Relaxed structures: ZrTiO4

A uniaxial stress strained ZrTiO4 along [010]. Positive strain is tensile. Indices refer to the conventional cell of the ordered crystal (Cm). The atoms and the rest of the lattice relaxed, so that the only stress is the imposed one.

ZrTiO4 (Cm), relaxed in PBEsol (VASP):
{"group": "Cm", "cell": {"a": 12.795, "b": 3.865, "c": 6.773, "beta": 107.02}, "sites": [["O", "2a", 0.0555, 0, 0.3645], ["O", "2a", 0.1353, 0, 0.02], ["O", "2a", 0.1434, 0.5, 0.7225], ["O", "2a", 0.236, 0.5, 0.3459], ["O", "2a", 0.2581, 0, 0.6387], ["O", "2a", 0.3573, 0, 0.2953], ["O", "2a", 0.3734, 0.5, 0.0111], ["O", "2a", 0.438, 0.5, 0.6119], ["Ti", "2a", 0.198, 0, 0.2854], ["Ti", "2a", 0.3997, 0.5, 0.2876], ["Zr", "2a", 0.0986, 0, 0.7053], ["Zr", "2a", 0.3066, 0.5, 0.7117]]}

ZrTiO4 (Cm), relaxed in LDA (SIESTA):
{"group": "Cm", "cell": {"a": 12.701, "b": 3.825, "c": 6.73, "beta": 107.09}, "sites": [["O", "2a", 0.056, 0, 0.3653], ["O", "2a", 0.1322, 0, 0.0198], ["O", "2a", 0.1455, 0.5, 0.7284], ["O", "2a", 0.236, 0.5, 0.3454], ["O", "2a", 0.2577, 0, 0.6356], ["O", "2a", 0.3567, 0, 0.2937], ["O", "2a", 0.3767, 0.5, 0.0113], ["O", "2a", 0.4378, 0.5, 0.6084], ["Ti", "2a", 0.1959, 0, 0.2857], ["Ti", "2a", 0.3988, 0.5, 0.2871], ["Zr", "2a", 0.0988, 0, 0.7065], ["Zr", "2a", 0.3078, 0.5, 0.7128]]}

ZrTiO4 (Cm), -1.6% uniaxial strain along [010], relaxed in PBEsol (VASP):
{"group": "Cm", "cell": {"a": 12.88, "b": 3.803, "c": 6.806, "beta": 107.48}, "sites": [["O", "2a", 0.0551, 0, 0.3655], ["O", "2a", 0.1312, 0, 0.0193], ["O", "2a", 0.1479, 0.5, 0.7298], ["O", "2a", 0.2349, 0.5, 0.3459], ["O", "2a", 0.2576, 0, 0.6363], ["O", "2a", 0.3556, 0, 0.2928], ["O", "2a", 0.3761, 0.5, 0.0112], ["O", "2a", 0.4389, 0.5, 0.6109], ["Ti", "2a", 0.1946, 0, 0.2838], ["Ti", "2a", 0.3997, 0.5, 0.2864], ["Zr", "2a", 0.099, 0, 0.7055], ["Zr", "2a", 0.3094, 0.5, 0.7126]]}

ZrTiO4 (Cm), -1.6% uniaxial strain along [010], relaxed in LDA (SIESTA):
{"group": "Cm", "cell": {"a": 12.789, "b": 3.764, "c": 6.765, "beta": 107.83}, "sites": [["O", "2a", 0.0555, 0, 0.3668], ["O", "2a", 0.1261, 0, 0.0184], ["O", "2a", 0.1514, 0.5, 0.7387], ["O", "2a", 0.2347, 0.5, 0.345], ["O", "2a", 0.2575, 0, 0.6332], ["O", "2a", 0.3541, 0, 0.2896], ["O", "2a", 0.3803, 0.5, 0.0118], ["O", "2a", 0.439, 0.5, 0.607], ["Ti", "2a", 0.1918, 0, 0.2834], ["Ti", "2a", 0.3982, 0.5, 0.2856], ["Zr", "2a", 0.1, 0, 0.7067], ["Zr", "2a", 0.3114, 0.5, 0.7136]]}

ZrTiO4 (Cm), -0.8% uniaxial strain along [010], relaxed in PBEsol (VASP):
{"group": "Cm", "cell": {"a": 12.836, "b": 3.834, "c": 6.79, "beta": 107.25}, "sites": [["O", "2a", 0.0553, 0, 0.365], ["O", "2a", 0.1332, 0, 0.0197], ["O", "2a", 0.1456, 0.5, 0.726], ["O", "2a", 0.2354, 0.5, 0.3459], ["O", "2a", 0.2579, 0, 0.6376], ["O", "2a", 0.3565, 0, 0.2941], ["O", "2a", 0.3748, 0.5, 0.0112], ["O", "2a", 0.4384, 0.5, 0.6114], ["Ti", "2a", 0.1963, 0, 0.2846], ["Ti", "2a", 0.3997, 0.5, 0.2871], ["Zr", "2a", 0.0988, 0, 0.7054], ["Zr", "2a", 0.308, 0.5, 0.7122]]}

ZrTiO4 (Cm), -0.8% uniaxial strain along [010], relaxed in LDA (SIESTA):
{"group": "Cm", "cell": {"a": 12.744, "b": 3.794, "c": 6.748, "beta": 107.44}, "sites": [["O", "2a", 0.0558, 0, 0.366], ["O", "2a", 0.1293, 0, 0.0192], ["O", "2a", 0.1484, 0.5, 0.7333], ["O", "2a", 0.2354, 0.5, 0.3452], ["O", "2a", 0.2576, 0, 0.6345], ["O", "2a", 0.3554, 0, 0.2918], ["O", "2a", 0.3784, 0.5, 0.0115], ["O", "2a", 0.4384, 0.5, 0.6078], ["Ti", "2a", 0.1939, 0, 0.2846], ["Ti", "2a", 0.3985, 0.5, 0.2864], ["Zr", "2a", 0.0993, 0, 0.7065], ["Zr", "2a", 0.3096, 0.5, 0.7132]]}

ZrTiO4 (Cm), +0.8% uniaxial strain along [010], relaxed in PBEsol (VASP):
{"group": "Cm", "cell": {"a": 12.756, "b": 3.896, "c": 6.759, "beta": 106.86}, "sites": [["O", "2a", 0.0557, 0, 0.3642], ["O", "2a", 0.1369, 0, 0.0203], ["O", "2a", 0.1415, 0.5, 0.7198], ["O", "2a", 0.2365, 0.5, 0.3459], ["O", "2a", 0.2584, 0, 0.6398], ["O", "2a", 0.358, 0, 0.2963], ["O", "2a", 0.3723, 0.5, 0.011], ["O", "2a", 0.4377, 0.5, 0.6123], ["Ti", "2a", 0.1995, 0, 0.286], ["Ti", "2a", 0.3997, 0.5, 0.2881], ["Zr", "2a", 0.0985, 0, 0.7053], ["Zr", "2a", 0.3053, 0.5, 0.7111]]}

ZrTiO4 (Cm), +0.8% uniaxial strain along [010], relaxed in LDA (SIESTA):
{"group": "Cm", "cell": {"a": 12.659, "b": 3.856, "c": 6.712, "beta": 106.75}, "sites": [["O", "2a", 0.0563, 0, 0.3647], ["O", "2a", 0.1349, 0, 0.0204], ["O", "2a", 0.1427, 0.5, 0.7241], ["O", "2a", 0.2366, 0.5, 0.3455], ["O", "2a", 0.2578, 0, 0.6368], ["O", "2a", 0.3579, 0, 0.2952], ["O", "2a", 0.3753, 0.5, 0.011], ["O", "2a", 0.4371, 0.5, 0.609], ["Ti", "2a", 0.1978, 0, 0.2867], ["Ti", "2a", 0.3992, 0.5, 0.2877], ["Zr", "2a", 0.0982, 0, 0.7065], ["Zr", "2a", 0.3061, 0.5, 0.7124]]}

ZrTiO4 (Cm), +1.6% uniaxial strain along [010], relaxed in PBEsol (VASP):
{"group": "Cm", "cell": {"a": 12.72, "b": 3.927, "c": 6.744, "beta": 106.68}, "sites": [["O", "2a", 0.0559, 0, 0.3638], ["O", "2a", 0.1385, 0, 0.0206], ["O", "2a", 0.1397, 0.5, 0.7173], ["O", "2a", 0.2369, 0.5, 0.3458], ["O", "2a", 0.2587, 0, 0.6409], ["O", "2a", 0.3588, 0, 0.2971], ["O", "2a", 0.3711, 0.5, 0.0109], ["O", "2a", 0.4373, 0.5, 0.6128], ["Ti", "2a", 0.2009, 0, 0.2866], ["Ti", "2a", 0.3998, 0.5, 0.2884], ["Zr", "2a", 0.0984, 0, 0.7053], ["Zr", "2a", 0.304, 0.5, 0.7104]]}

ZrTiO4 (Cm), +1.6% uniaxial strain along [010], relaxed in LDA (SIESTA):
{"group": "Cm", "cell": {"a": 12.618, "b": 3.886, "c": 6.695, "beta": 106.47}, "sites": [["O", "2a", 0.0566, 0, 0.3642], ["O", "2a", 0.1373, 0, 0.0207], ["O", "2a", 0.1403, 0.5, 0.7206], ["O", "2a", 0.2371, 0.5, 0.3456], ["O", "2a", 0.2579, 0, 0.6381], ["O", "2a", 0.3589, 0, 0.2964], ["O", "2a", 0.3739, 0.5, 0.0108], ["O", "2a", 0.4366, 0.5, 0.6095], ["Ti", "2a", 0.1996, 0, 0.2874], ["Ti", "2a", 0.3995, 0.5, 0.2882], ["Zr", "2a", 0.0978, 0, 0.7065], ["Zr", "2a", 0.3045, 0.5, 0.7119]]}

ZrTiO4 (Cm), +1.6% uniaxial strain along [010], other dimensions held, relaxed in PBEsol (VASP):
{"group": "Cm", "cell": {"a": 12.795, "b": 3.927, "c": 6.773, "beta": 107.02}, "sites": [["O", "2a", 0.0551, 0, 0.364], ["O", "2a", 0.1383, 0, 0.0205], ["O", "2a", 0.1408, 0.5, 0.7171], ["O", "2a", 0.2368, 0.5, 0.3465], ["O", "2a", 0.2586, 0, 0.6405], ["O", "2a", 0.3578, 0, 0.2971], ["O", "2a", 0.3702, 0.5, 0.0112], ["O", "2a", 0.4379, 0.5, 0.614], ["Ti", "2a", 0.201, 0, 0.2862], ["Ti", "2a", 0.3999, 0.5, 0.2884], ["Zr", "2a", 0.0989, 0, 0.7048], ["Zr", "2a", 0.3047, 0.5, 0.7099]]}

ZrTiO4 (Cm), +1.6% uniaxial strain along [010], other dimensions held, relaxed in LDA (SIESTA):
{"group": "Cm", "cell": {"a": 12.7, "b": 3.886, "c": 6.73, "beta": 107.07}, "sites": [["O", "2a", 0.0558, 0, 0.3643], ["O", "2a", 0.1361, 0, 0.0203], ["O", "2a", 0.1423, 0.5, 0.7205], ["O", "2a", 0.2367, 0.5, 0.346], ["O", "2a", 0.2583, 0, 0.6377], ["O", "2a", 0.3576, 0, 0.2965], ["O", "2a", 0.3726, 0.5, 0.0115], ["O", "2a", 0.4377, 0.5, 0.6108], ["Ti", "2a", 0.1989, 0, 0.2869], ["Ti", "2a", 0.3992, 0.5, 0.2883], ["Zr", "2a", 0.099, 0, 0.7061], ["Zr", "2a", 0.3058, 0.5, 0.711]]}
